Relaxed structures from a DFT study of Zr on W's site in WSe2 (P63/mmc)

They can include metastable forms and reference structures, such as a clean host or a free molecule. Learned potentials proposed many of the starting structures, and made any amorphous part.

A periodic cell (Se36W17Zr), relaxed in r2SCAN+rVV10:
54
Lattice="9.9001 0 0 4.95 8.5737 0 0 0 13.1509" pbc="T T T"
Se 1.736 0.908 1.601
Se 8.167 0.908 1.589
Se 4.955 0.952 1.623
Se 3.301 3.813 1.634
Se 6.611 3.817 1.639
Se 9.903 3.91 1.6
Se 4.958 6.683 1.642
Se 8.266 6.676 1.615
Se 11.547 6.675 1.621
W 3.321 1.888 3.285
W 6.569 1.892 3.284
Zr 9.881 1.898 3.283
W 4.945 4.762 3.285
W 8.248 4.804 3.285
W 11.549 4.79 3.285
W 6.642 7.599 3.284
W 9.895 7.618 3.285
W 13.165 7.599 3.285
Se 4.955 0.953 4.947
Se 3.301 3.813 4.935
Se 6.611 3.817 4.93
Se 4.959 6.684 4.927
Se 11.547 6.674 4.948
Se 1.733 0.908 4.967
Se 8.17 0.907 4.979
Se 9.903 3.91 4.969
Se 8.265 6.676 4.954
Se 3.299 1.9 8.199
Se 6.6 1.902 8.199
Se 9.9 1.902 8.198
Se 4.949 4.76 8.2
Se 8.249 4.759 8.199
Se 11.55 4.76 8.198
Se 6.6 7.62 8.201
Se 9.9 7.619 8.2
Se 13.199 7.619 8.199
W 1.655 0.959 9.861
W 4.955 0.958 9.86
W 8.256 0.958 9.86
W 3.305 3.815 9.859
W 6.605 3.815 9.86
W 9.906 3.815 9.858
W 4.955 6.673 9.859
W 8.255 6.674 9.859
W 11.556 6.673 9.859
Se 3.298 1.905 11.521
Se 6.597 1.905 11.52
Se 9.898 1.906 11.521
Se 4.947 4.764 11.519
Se 8.25 4.763 11.518
Se 11.546 4.764 11.52
Se 6.597 7.622 11.52
Se 9.899 7.622 11.519
Se 13.198 7.622 11.52

A periodic cell (Se36W17Zr, atomic moments summing to 1.7 μB), relaxed in r2SCAN+rVV10:
54
Lattice="9.9001 0 0 4.95 8.5737 0 0 0 13.1509" pbc="T T T"
Se 1.729 0.908 1.584
Se 8.17 0.909 1.589
Se 4.948 0.952 1.619
Se 3.309 3.819 1.635
Se 6.611 3.817 1.634
Se 9.899 3.902 1.582
Se 4.959 6.69 1.638
Se 8.271 6.676 1.609
Se 11.543 6.669 1.614
W 3.315 1.9 3.285
W 6.559 1.898 3.285
Zr 9.893 1.901 3.285
W 4.955 4.773 3.285
W 8.254 4.8 3.285
W 11.544 4.78 3.284
W 6.652 7.599 3.284
W 9.898 7.617 3.285
W 13.158 7.59 3.284
Se 3.308 3.82 4.934
Se 6.611 3.817 4.935
Se 4.959 6.689 4.931
Se 1.73 0.907 4.985
Se 8.17 0.909 4.98
Se 4.948 0.951 4.95
Se 9.9 3.901 4.987
Se 8.27 6.676 4.96
Se 11.544 6.669 4.954
Se 3.299 1.903 8.2
Se 6.599 1.903 8.2
Se 9.899 1.902 8.198
Se 4.949 4.761 8.199
Se 8.249 4.761 8.199
Se 11.549 4.76 8.198
Se 6.599 7.62 8.2
Se 9.899 7.619 8.201
Se 13.199 7.62 8.199
W 1.655 0.958 9.86
W 4.955 0.959 9.86
W 8.256 0.958 9.86
W 3.305 3.815 9.859
W 6.605 3.815 9.859
W 9.906 3.815 9.859
W 4.955 6.673 9.859
W 8.255 6.673 9.859
W 11.556 6.672 9.859
Se 3.297 1.905 11.521
Se 6.599 1.905 11.52
Se 9.898 1.905 11.521
Se 4.947 4.763 11.52
Se 8.248 4.762 11.519
Se 11.548 4.763 11.519
Se 6.598 7.621 11.519
Se 9.898 7.62 11.518
Se 13.198 7.621 11.519

A periodic cell (Se36W17Zr, charge +2), relaxed in r2SCAN+rVV10:
54
Lattice="9.9001 0 0 4.95 8.5737 0 0 0 13.1509" pbc="T T T"
Se 1.725 0.891 1.558
Se 8.163 0.895 1.574
Se 4.938 0.953 1.595
Se 3.319 3.815 1.605
Se 6.621 3.807 1.609
Se 9.885 3.907 1.569
Se 4.96 6.688 1.604
Se 8.278 6.682 1.559
Se 11.536 6.653 1.593
W 13.158 7.577 3.25
W 3.3 1.907 3.256
W 6.547 1.888 3.262
Zr 9.912 1.89 3.259
W 4.966 4.774 3.256
W 8.24 4.841 3.26
W 11.551 4.759 3.255
W 6.661 7.568 3.252
W 9.887 7.615 3.256
Se 8.16 0.902 4.942
Se 4.931 0.951 4.92
Se 3.313 3.825 4.908
Se 6.621 3.811 4.909
Se 9.885 3.905 4.947
Se 4.957 6.689 4.908
Se 11.54 6.66 4.919
Se 1.732 0.89 4.959
Se 8.274 6.689 4.955
Se 3.3 1.901 8.209
Se 6.598 1.899 8.208
Se 9.899 1.899 8.208
Se 4.95 4.757 8.212
Se 8.251 4.76 8.207
Se 11.548 4.756 8.204
Se 6.599 7.617 8.209
Se 9.898 7.619 8.213
Se 13.2 7.619 8.207
W 1.657 0.957 9.866
W 4.954 0.961 9.868
W 8.256 0.958 9.865
W 3.304 3.815 9.866
W 6.609 3.812 9.866
W 9.906 3.816 9.864
W 4.955 6.677 9.866
W 8.254 6.673 9.866
W 11.559 6.669 9.863
Se 3.293 1.905 11.524
Se 6.6 1.904 11.523
Se 9.896 1.905 11.52
Se 4.945 4.764 11.517
Se 8.248 4.763 11.52
Se 11.547 4.764 11.52
Se 6.598 7.623 11.521
Se 9.898 7.619 11.516
Se 13.194 7.622 11.52

A periodic cell (Se36W17Zr, charge -2), relaxed in r2SCAN+rVV10:
54
Lattice="9.9001 0 0 4.95 8.5737 0 0 0 13.1509" pbc="T T T"
Se 1.726 0.913 1.564
Se 4.954 0.949 1.596
Se 8.176 0.911 1.564
Se 3.296 3.808 1.628
Se 6.607 3.811 1.625
Se 9.903 3.896 1.565
Se 4.954 6.675 1.626
Se 8.256 6.672 1.616
Se 11.548 6.675 1.6
W 3.325 1.878 3.272
W 6.564 1.886 3.272
Zr 9.889 1.894 3.274
W 4.947 4.76 3.273
W 8.252 4.782 3.273
W 11.539 4.793 3.272
W 6.619 7.609 3.274
W 9.9 7.62 3.272
W 13.169 7.597 3.273
Se 4.954 0.948 4.948
Se 3.296 3.808 4.917
Se 6.607 3.811 4.92
Se 4.953 6.674 4.921
Se 8.258 6.672 4.93
Se 11.548 6.675 4.944
Se 1.727 0.913 4.982
Se 8.176 0.91 4.982
Se 9.905 3.894 4.981
Se 3.299 1.904 8.185
Se 6.599 1.904 8.185
Se 9.899 1.904 8.183
Se 4.949 4.762 8.183
Se 8.248 4.761 8.185
Se 11.549 4.762 8.184
Se 6.598 7.619 8.185
Se 9.898 7.62 8.186
Se 13.2 7.62 8.184
W 1.655 0.957 9.848
W 4.955 0.958 9.85
W 8.256 0.957 9.849
W 3.306 3.815 9.849
W 6.603 3.815 9.849
W 9.905 3.814 9.849
W 4.955 6.67 9.849
W 8.254 6.672 9.849
W 11.556 6.672 9.849
Se 3.298 1.903 11.514
Se 6.601 1.903 11.514
Se 9.9 1.903 11.514
Se 4.949 4.761 11.516
Se 8.249 4.761 11.513
Se 11.549 4.761 11.513
Se 6.599 7.619 11.513
Se 9.899 7.618 11.512
Se 13.2 7.62 11.513

A periodic cell (Se36W17Zr, charge -1, atomic moments summing to 0.8 μB), relaxed in r2SCAN+rVV10:
54
Lattice="9.9001 0 0 4.95 8.5737 0 0 0 13.1509" pbc="T T T"
Se 1.733 0.912 1.589
Se 8.17 0.91 1.583
Se 4.953 0.953 1.617
Se 3.301 3.815 1.635
Se 6.612 3.816 1.638
Se 9.903 3.906 1.591
Se 4.957 6.682 1.639
Se 8.263 6.678 1.617
Se 11.547 6.676 1.617
W 3.323 1.891 3.284
W 6.566 1.891 3.285
Zr 9.888 1.894 3.284
W 4.948 4.763 3.285
W 8.251 4.801 3.285
W 11.548 4.792 3.285
W 6.634 7.602 3.284
W 9.897 7.619 3.285
W 13.168 7.599 3.285
Se 3.301 3.814 4.934
Se 6.612 3.815 4.931
Se 4.958 6.681 4.93
Se 1.733 0.91 4.979
Se 8.171 0.908 4.986
Se 4.954 0.951 4.953
Se 9.904 3.904 4.979
Se 8.263 6.677 4.952
Se 11.548 6.675 4.953
Se 3.299 1.903 8.197
Se 6.599 1.904 8.197
Se 9.899 1.904 8.196
Se 4.949 4.762 8.196
Se 8.249 4.761 8.197
Se 11.549 4.761 8.196
Se 6.599 7.62 8.198
Se 9.899 7.621 8.198
Se 13.199 7.62 8.197
W 1.655 0.958 9.86
W 4.955 0.959 9.86
W 8.255 0.958 9.859
W 3.305 3.815 9.859
W 6.604 3.815 9.86
W 9.905 3.815 9.859
W 4.955 6.672 9.859
W 8.255 6.673 9.859
W 11.556 6.673 9.859
Se 3.298 1.904 11.522
Se 6.599 1.904 11.522
Se 9.899 1.904 11.523
Se 4.948 4.762 11.522
Se 8.249 4.762 11.521
Se 11.548 4.762 11.521
Se 6.598 7.62 11.521
Se 9.899 7.62 11.521
Se 13.199 7.621 11.521

A periodic cell (Se36W17Zr, charge +1, atomic moments summing to 2.6 μB), relaxed in r2SCAN+rVV10:
54
Lattice="9.9001 0 0 4.95 8.5737 0 0 0 13.1509" pbc="T T T"
Se 1.74 0.903 1.588
Se 4.961 0.941 1.59
Se 8.171 0.906 1.587
Se 3.29 3.805 1.644
Se 6.612 3.811 1.639
Se 9.903 3.919 1.59
Se 4.956 6.68 1.636
Se 8.271 6.68 1.594
Se 11.54 6.686 1.59
W 3.36 1.867 3.284
W 6.543 1.88 3.289
Zr 9.894 1.901 3.284
W 4.946 4.76 3.285
W 8.239 4.829 3.286
W 11.547 4.835 3.285
W 6.648 7.579 3.283
W 9.901 7.624 3.285
W 13.152 7.583 3.28
Se 3.288 3.809 4.926
Se 6.613 3.813 4.933
Se 4.954 6.68 4.931
Se 1.742 0.905 4.98
Se 4.957 0.94 4.98
Se 8.169 0.91 4.982
Se 9.901 3.918 4.981
Se 8.268 6.686 4.976
Se 11.543 6.689 4.978
Se 3.299 1.903 8.202
Se 6.599 1.902 8.202
Se 9.899 1.903 8.2
Se 4.949 4.76 8.201
Se 8.249 4.761 8.201
Se 11.548 4.759 8.2
Se 6.598 7.619 8.202
Se 9.898 7.62 8.205
Se 13.2 7.62 8.201
W 1.655 0.958 9.859
W 4.955 0.96 9.861
W 8.256 0.958 9.859
W 3.305 3.815 9.859
W 6.605 3.816 9.859
W 9.906 3.816 9.859
W 4.955 6.673 9.86
W 8.254 6.672 9.859
W 11.557 6.673 9.858
Se 3.296 1.905 11.519
Se 6.601 1.905 11.518
Se 9.897 1.905 11.519
Se 4.947 4.763 11.517
Se 8.248 4.762 11.517
Se 11.549 4.763 11.517
Se 6.598 7.621 11.518
Se 9.898 7.619 11.514
Se 13.197 7.621 11.517

A periodic cell (Se76W37Zr, charge -1, atomic moments summing to 0.8 μB), relaxed in r2SCAN+rVV10:
114
Lattice="-11.5501 -8.5737 0 -13.2001 5.7158 0 -6.6001 0 -13.1509" pbc="T T T"
Se -16.404 -7.672 -11.558
Se -18.149 -4.654 -11.555
Se -8.345 0.898 -11.559
Se -24.728 -4.768 -11.53
Se -21.433 -4.768 -11.514
Se -14.861 -4.77 -11.515
Se -26.358 -1.919 -11.528
Se -23.081 -1.907 -11.528
Se -19.805 -1.86 -11.529
Se -16.495 -1.865 -11.53
Se -13.216 -1.917 -11.53
Se -9.934 -1.93 -11.53
Se -24.761 0.941 -11.529
Se -11.586 0.938 -11.53
Se -21.456 0.971 -11.528
Se -18.153 0.975 -11.529
Se -14.85 0.955 -11.535
Se -19.8 3.828 -11.514
Se -16.467 3.791 -11.529
Zr -18.147 -6.672 -9.863
W -14.79 -6.688 -9.863
W -26.371 -3.824 -9.863
W -23.081 -3.812 -9.863
W -13.207 -3.818 -9.863
W -19.803 -3.746 -9.863
W -16.49 -3.749 -9.863
W -24.723 -0.959 -9.862
W -11.574 -0.967 -9.863
W -8.298 -0.987 -9.863
W -21.452 -0.923 -9.863
W -18.148 -0.919 -9.863
W -14.844 -0.935 -9.863
W -23.12 1.894 -9.863
W -19.802 1.924 -9.863
W -16.487 1.899 -9.863
W -13.213 1.904 -9.863
W -9.954 1.884 -9.863
W -18.103 4.732 -9.863
Se -16.404 -7.672 -8.168
Se -21.434 -4.768 -8.212
Se -14.86 -4.77 -8.211
Se -11.56 -4.775 -8.197
Se -18.148 -4.654 -8.171
Se -26.358 -1.92 -8.197
Se -23.081 -1.907 -8.197
Se -19.805 -1.86 -8.197
Se -16.495 -1.864 -8.196
Se -13.215 -1.917 -8.196
Se -9.934 -1.93 -8.196
Se -11.586 0.938 -8.197
Se -8.345 0.898 -8.168
Se -21.455 0.971 -8.198
Se -18.153 0.976 -8.197
Se -14.849 0.955 -8.191
Se -19.8 3.828 -8.212
Se -16.467 3.792 -8.197
Se -13.179 3.805 -8.196
Se -18.15 -6.668 -4.958
Se -14.849 -6.668 -4.954
Se -11.55 -6.668 -4.951
Se -23.1 -3.809 -4.953
Se -19.8 -3.81 -4.954
Se -16.499 -3.81 -4.955
Se -13.199 -3.811 -4.953
Se -9.9 -3.81 -4.952
Se -21.45 -0.952 -4.953
Se -18.149 -0.953 -4.954
Se -14.849 -0.953 -4.953
Se -11.549 -0.952 -4.953
Se -8.249 -0.953 -4.955
Se -4.949 -0.952 -4.955
Se -19.799 1.906 -4.954
Se -16.499 1.906 -4.953
Se -13.199 1.906 -4.953
Se -9.9 1.907 -4.954
Se -14.85 4.765 -4.953
W -13.201 -7.621 -3.286
W -21.451 -4.763 -3.287
W -18.151 -4.764 -3.29
W -14.851 -4.764 -3.287
W -11.55 -4.764 -3.285
W -8.25 -4.763 -3.288
W -23.101 -1.905 -3.286
W -19.801 -1.906 -3.288
W -16.5 -1.907 -3.288
W -13.2 -1.906 -3.287
W -9.9 -1.906 -3.288
W -6.6 -1.906 -3.288
W -18.15 0.952 -3.289
W -14.85 0.952 -3.287
W -11.551 0.952 -3.287
W -8.25 0.952 -3.29
W -4.95 0.952 -3.29
W -16.5 3.81 -3.288
W -13.201 3.811 -3.287
Se -14.851 -6.668 -1.621
Se -11.55 -6.668 -1.617
Se -23.1 -3.81 -1.62
Se -19.8 -3.81 -1.622
Se -16.5 -3.811 -1.622
Se -13.2 -3.81 -1.62
Se -9.898 -3.81 -1.621
Se -6.599 -3.811 -1.622
Se -21.449 -0.952 -1.621
Se -18.149 -0.953 -1.623
Se -14.85 -0.953 -1.622
Se -11.549 -0.953 -1.621
Se -8.249 -0.952 -1.623
Se -4.949 -0.951 -1.622
Se -16.5 1.906 -1.623
Se -13.2 1.906 -1.621
Se -9.899 1.906 -1.623
Se -6.6 1.906 -1.624
Se -14.85 4.764 -1.621

A periodic cell (Se76W37Zr), relaxed in r2SCAN+rVV10:
114
Lattice="-11.5501 -8.5737 0 -13.2001 5.7158 0 -6.6001 0 -13.1509" pbc="T T T"
Se -16.397 -7.678 -11.545
Se -24.729 -4.766 -11.528
Se -21.435 -4.766 -11.514
Se -14.861 -4.771 -11.514
Se -18.149 -4.643 -11.546
Se -26.349 -1.921 -11.53
Se -23.08 -1.905 -11.529
Se -19.807 -1.852 -11.53
Se -16.49 -1.856 -11.531
Se -13.212 -1.917 -11.528
Se -9.937 -1.936 -11.53
Se -24.759 0.941 -11.528
Se -11.591 0.939 -11.53
Se -8.351 0.895 -11.55
Se -21.455 0.972 -11.53
Se -18.152 0.974 -11.528
Se -14.847 0.955 -11.536
Se -19.8 3.826 -11.514
Se -16.461 3.782 -11.531
Zr -18.155 -6.67 -9.863
W -14.785 -6.696 -9.863
W -26.374 -3.823 -9.863
W -23.08 -3.813 -9.863
W -13.215 -3.824 -9.863
W -19.806 -3.741 -9.863
W -16.491 -3.742 -9.863
W -24.724 -0.958 -9.863
W -11.573 -0.965 -9.863
W -8.301 -0.992 -9.863
W -21.453 -0.925 -9.863
W -18.149 -0.923 -9.863
W -14.842 -0.935 -9.863
W -23.118 1.891 -9.863
W -19.803 1.924 -9.863
W -16.486 1.893 -9.863
W -13.215 1.904 -9.863
W -9.957 1.885 -9.863
W -18.095 4.724 -9.863
Se -16.397 -7.678 -8.18
Se -21.435 -4.766 -8.211
Se -14.861 -4.77 -8.212
Se -11.559 -4.774 -8.197
Se -18.149 -4.644 -8.18
Se -26.349 -1.921 -8.195
Se -23.08 -1.905 -8.197
Se -19.807 -1.852 -8.195
Se -16.49 -1.856 -8.195
Se -13.211 -1.917 -8.198
Se -9.937 -1.935 -8.197
Se -11.591 0.939 -8.197
Se -8.351 0.895 -8.177
Se -21.455 0.972 -8.197
Se -18.152 0.974 -8.197
Se -14.847 0.955 -8.19
Se -19.8 3.826 -8.212
Se -16.461 3.782 -8.195
Se -13.178 3.807 -8.197
Se -18.15 -6.668 -4.955
Se -14.848 -6.669 -4.951
Se -23.1 -3.81 -4.95
Se -19.8 -3.81 -4.952
Se -16.5 -3.81 -4.952
Se -18.15 -0.953 -4.951
Se -14.849 -0.953 -4.95
Se -11.55 -0.952 -4.951
Se -8.251 -0.953 -4.952
Se -4.949 -0.953 -4.952
Se -19.801 1.906 -4.951
Se -16.5 1.905 -4.951
Se -13.2 1.906 -4.95
Se -9.901 1.905 -4.953
Se -11.549 -6.668 -4.947
Se -13.199 -3.811 -4.95
Se -9.9 -3.811 -4.949
Se -21.451 -0.952 -4.949
Se -14.85 4.764 -4.95
W -13.2 -7.621 -3.285
W -21.45 -4.762 -3.289
W -18.15 -4.762 -3.29
W -14.85 -4.763 -3.288
W -11.55 -4.763 -3.284
W -8.25 -4.763 -3.286
W -23.099 -1.905 -3.284
W -19.8 -1.905 -3.288
W -16.5 -1.905 -3.288
W -13.199 -1.905 -3.287
W -9.9 -1.905 -3.288
W -6.6 -1.905 -3.288
W -18.15 0.953 -3.288
W -14.85 0.953 -3.288
W -11.55 0.953 -3.288
W -8.25 0.953 -3.291
W -4.949 0.953 -3.29
W -16.5 3.811 -3.287
W -13.2 3.811 -3.287
Se -14.851 -6.669 -1.624
Se -11.55 -6.669 -1.62
Se -23.099 -3.811 -1.623
Se -19.8 -3.811 -1.625
Se -16.5 -3.811 -1.625
Se -13.2 -3.81 -1.623
Se -9.9 -3.809 -1.622
Se -6.6 -3.811 -1.624
Se -21.449 -0.953 -1.623
Se -18.149 -0.953 -1.625
Se -14.85 -0.953 -1.625
Se -11.55 -0.953 -1.624
Se -8.25 -0.952 -1.626
Se -4.95 -0.952 -1.625
Se -16.5 1.905 -1.625
Se -13.2 1.906 -1.624
Se -9.9 1.905 -1.626
Se -6.6 1.906 -1.628
Se -14.851 4.763 -1.623

A periodic cell (Se76W37Zr, charge -2), relaxed in r2SCAN+rVV10:
114
Lattice="-11.5501 -8.5737 0 -13.2001 5.7158 0 -6.6001 0 -13.1509" pbc="T T T"
Se -16.417 -7.671 -11.572
Se -18.152 -4.666 -11.573
Se -8.336 0.903 -11.571
Se -24.741 -4.768 -11.527
Se -21.442 -4.768 -11.516
Se -14.86 -4.77 -11.516
Se -26.373 -1.917 -11.531
Se -23.089 -1.908 -11.528
Se -19.807 -1.877 -11.531
Se -16.497 -1.879 -11.531
Se -13.211 -1.914 -11.527
Se -9.925 -1.926 -11.531
Se -24.759 0.941 -11.528
Se -11.578 0.942 -11.531
Se -21.456 0.963 -11.528
Se -18.154 0.963 -11.528
Se -14.852 0.951 -11.532
Se -19.802 3.819 -11.516
Se -16.481 3.792 -11.531
Zr -18.152 -6.669 -9.863
W -14.808 -6.686 -9.863
W -26.387 -3.82 -9.864
W -23.094 -3.813 -9.864
W -19.81 -3.767 -9.864
W -16.494 -3.767 -9.863
W -13.207 -3.819 -9.863
W -24.737 -0.964 -9.864
W -11.567 -0.963 -9.863
W -8.287 -0.984 -9.863
W -21.451 -0.936 -9.864
W -18.152 -0.936 -9.864
W -14.852 -0.942 -9.863
W -23.118 1.895 -9.864
W -19.805 1.912 -9.864
W -16.492 1.898 -9.863
W -13.213 1.898 -9.863
W -9.945 1.889 -9.864
W -18.118 4.733 -9.863
Se -16.417 -7.671 -8.155
Se -21.442 -4.769 -8.211
Se -14.86 -4.77 -8.211
Se -11.559 -4.775 -8.199
Se -18.152 -4.666 -8.155
Se -26.373 -1.917 -8.196
Se -23.089 -1.908 -8.199
Se -19.807 -1.877 -8.197
Se -16.498 -1.879 -8.196
Se -13.211 -1.914 -8.2
Se -9.925 -1.926 -8.197
Se -11.577 0.942 -8.196
Se -8.336 0.903 -8.156
Se -21.456 0.963 -8.199
Se -18.154 0.963 -8.2
Se -14.852 0.951 -8.194
Se -19.802 3.819 -8.211
Se -16.481 3.792 -8.196
Se -13.191 3.806 -8.2
Se -18.149 -6.668 -4.959
Se -14.848 -6.668 -4.953
Se -23.1 -3.809 -4.952
Se -19.802 -3.81 -4.954
Se -16.499 -3.81 -4.954
Se -13.199 -3.811 -4.952
Se -9.901 -3.811 -4.951
Se -21.451 -0.953 -4.951
Se -18.15 -0.953 -4.953
Se -14.849 -0.953 -4.952
Se -11.55 -0.953 -4.952
Se -8.249 -0.954 -4.954
Se -4.95 -0.953 -4.954
Se -19.8 1.905 -4.953
Se -16.5 1.906 -4.952
Se -13.2 1.906 -4.952
Se -9.901 1.907 -4.954
Se -14.85 4.765 -4.951
Se -11.549 -6.668 -4.948
W -13.2 -7.62 -3.284
W -21.451 -4.762 -3.287
W -18.15 -4.763 -3.292
W -14.85 -4.762 -3.288
W -11.55 -4.763 -3.284
W -8.249 -4.763 -3.288
W -23.1 -1.905 -3.284
W -19.8 -1.905 -3.288
W -16.5 -1.906 -3.289
W -13.199 -1.906 -3.287
W -9.899 -1.905 -3.288
W -6.599 -1.905 -3.288
W -18.15 0.953 -3.288
W -14.849 0.953 -3.288
W -11.55 0.953 -3.288
W -8.25 0.953 -3.292
W -4.949 0.953 -3.291
W -16.5 3.811 -3.288
W -13.2 3.811 -3.287
Se -14.852 -6.667 -1.623
Se -11.55 -6.668 -1.617
Se -23.101 -3.812 -1.621
Se -19.799 -3.811 -1.624
Se -16.501 -3.811 -1.624
Se -13.201 -3.81 -1.621
Se -9.898 -3.81 -1.621
Se -6.6 -3.81 -1.622
Se -21.449 -0.951 -1.621
Se -18.149 -0.953 -1.624
Se -14.85 -0.953 -1.624
Se -11.549 -0.952 -1.623
Se -8.249 -0.951 -1.625
Se -4.95 -0.951 -1.624
Se -16.5 1.905 -1.624
Se -13.2 1.905 -1.623
Se -9.899 1.905 -1.625
Se -6.6 1.906 -1.627
Se -14.85 4.762 -1.622

A periodic cell (Se76W37Zr, charge -1, atomic moments summing to 0.9 μB), relaxed in r2SCAN+rVV10:
114
Lattice="-11.5501 -8.5737 0 -13.2001 5.7158 0 -6.6001 0 -13.1509" pbc="T T T"
Se -16.402 -7.674 -11.556
Se -18.149 -4.649 -11.555
Se -8.346 0.899 -11.558
Se -24.732 -4.766 -11.528
Se -21.437 -4.765 -11.515
Se -14.859 -4.769 -11.515
Se -26.358 -1.918 -11.531
Se -23.083 -1.904 -11.529
Se -19.806 -1.86 -11.531
Se -16.492 -1.863 -11.531
Se -13.21 -1.914 -11.528
Se -9.931 -1.93 -11.53
Se -24.758 0.943 -11.529
Se -11.586 0.941 -11.531
Se -21.455 0.97 -11.529
Se -18.151 0.971 -11.528
Se -14.848 0.955 -11.535
Se -19.8 3.825 -11.516
Se -16.468 3.788 -11.531
Zr -18.152 -6.67 -9.863
W -14.793 -6.69 -9.863
W -26.378 -3.82 -9.863
W -23.086 -3.811 -9.863
W -16.491 -3.75 -9.863
W -13.209 -3.82 -9.863
W -19.807 -3.749 -9.863
W -24.728 -0.96 -9.863
W -11.569 -0.963 -9.863
W -8.294 -0.988 -9.863
W -21.451 -0.928 -9.863
W -18.149 -0.926 -9.863
W -14.845 -0.936 -9.863
W -23.118 1.894 -9.863
W -19.803 1.92 -9.863
W -16.487 1.897 -9.863
W -13.213 1.903 -9.863
W -9.953 1.887 -9.863
W -18.104 4.729 -9.863
Se -16.402 -7.674 -8.169
Se -21.437 -4.766 -8.211
Se -14.859 -4.769 -8.211
Se -11.558 -4.773 -8.198
Se -18.149 -4.649 -8.17
Se -26.357 -1.918 -8.195
Se -23.082 -1.904 -8.198
Se -19.806 -1.86 -8.195
Se -16.492 -1.863 -8.195
Se -13.21 -1.914 -8.198
Se -9.931 -1.931 -8.196
Se -11.585 0.941 -8.196
Se -8.346 0.898 -8.168
Se -21.455 0.97 -8.198
Se -18.152 0.971 -8.198
Se -14.848 0.955 -8.191
Se -19.8 3.824 -8.21
Se -16.468 3.788 -8.195
Se -13.183 3.808 -8.198
Se -18.15 -6.668 -4.957
Se -14.848 -6.668 -4.952
Se -23.1 -3.809 -4.951
Se -19.801 -3.81 -4.953
Se -16.499 -3.81 -4.953
Se -13.199 -3.811 -4.951
Se -21.451 -0.952 -4.95
Se -18.15 -0.953 -4.952
Se -14.849 -0.953 -4.951
Se -11.55 -0.953 -4.951
Se -8.25 -0.954 -4.953
Se -4.95 -0.953 -4.953
Se -19.801 1.905 -4.952
Se -16.5 1.905 -4.951
Se -13.2 1.906 -4.951
Se -9.901 1.906 -4.953
Se -14.85 4.764 -4.951
Se -11.549 -6.668 -4.948
Se -9.901 -3.811 -4.95
W -13.2 -7.621 -3.285
W -21.45 -4.762 -3.288
W -18.15 -4.763 -3.291
W -14.85 -4.763 -3.288
W -11.55 -4.763 -3.284
W -8.249 -4.763 -3.287
W -23.1 -1.905 -3.284
W -19.8 -1.905 -3.288
W -16.499 -1.905 -3.288
W -13.199 -1.905 -3.287
W -9.899 -1.905 -3.288
W -6.599 -1.905 -3.288
W -18.15 0.953 -3.288
W -14.85 0.953 -3.288
W -11.55 0.953 -3.288
W -8.25 0.953 -3.291
W -4.949 0.953 -3.29
W -16.5 3.811 -3.288
W -13.2 3.811 -3.287
Se -14.852 -6.668 -1.623
Se -11.55 -6.669 -1.618
Se -23.1 -3.811 -1.622
Se -19.799 -3.811 -1.625
Se -16.5 -3.811 -1.625
Se -13.201 -3.81 -1.622
Se -9.899 -3.81 -1.622
Se -6.6 -3.81 -1.624
Se -21.448 -0.952 -1.622
Se -18.149 -0.953 -1.624
Se -14.85 -0.952 -1.624
Se -11.549 -0.953 -1.624
Se -8.249 -0.951 -1.626
Se -4.95 -0.952 -1.625
Se -16.5 1.905 -1.624
Se -13.2 1.906 -1.623
Se -9.899 1.905 -1.625
Se -6.6 1.905 -1.628
Se -14.85 4.763 -1.622

A periodic cell (Se36W17Zr, charge +1, net moment 1 μB), relaxed in HSE06:
54
Lattice="9.9001 0 0 4.95 8.5737 0 0 0 13.1509" pbc="T T T"
Se 1.742 0.902 1.599
Se 4.959 0.937 1.594
Se 8.17 0.906 1.602
Se 9.902 3.92 1.6
Se 4.954 6.681 1.647
Se 8.273 6.682 1.598
Se 11.537 6.687 1.594
Se 3.288 3.804 1.656
Se 6.612 3.809 1.651
W 3.37 1.863 3.285
W 6.533 1.874 3.288
Zr 9.899 1.904 3.284
W 4.947 4.761 3.285
W 8.238 4.84 3.286
W 11.548 4.846 3.285
W 6.657 7.572 3.283
W 9.902 7.625 3.285
W 13.141 7.578 3.281
Se 3.286 3.807 4.913
Se 6.613 3.81 4.92
Se 4.952 6.681 4.92
Se 1.742 0.904 4.969
Se 4.956 0.936 4.976
Se 8.168 0.909 4.967
Se 9.901 3.92 4.97
Se 8.27 6.686 4.971
Se 11.54 6.689 4.974
Se 3.3 1.904 8.212
Se 6.599 1.903 8.212
Se 9.9 1.903 8.21
Se 4.95 4.761 8.211
Se 8.25 4.762 8.211
Se 11.549 4.76 8.21
Se 6.599 7.62 8.212
Se 9.899 7.621 8.213
Se 13.201 7.621 8.211
W 1.655 0.957 9.86
W 4.954 0.958 9.861
W 8.255 0.958 9.859
W 3.304 3.815 9.859
W 6.605 3.815 9.859
W 9.905 3.815 9.859
W 4.955 6.673 9.86
W 8.254 6.672 9.859
W 11.556 6.672 9.858
Se 3.297 1.906 11.509
Se 6.601 1.906 11.508
Se 9.899 1.906 11.509
Se 4.948 4.763 11.508
Se 8.248 4.763 11.507
Se 11.549 4.764 11.507
Se 6.599 7.621 11.508
Se 9.899 7.62 11.506
Se 13.198 7.621 11.507
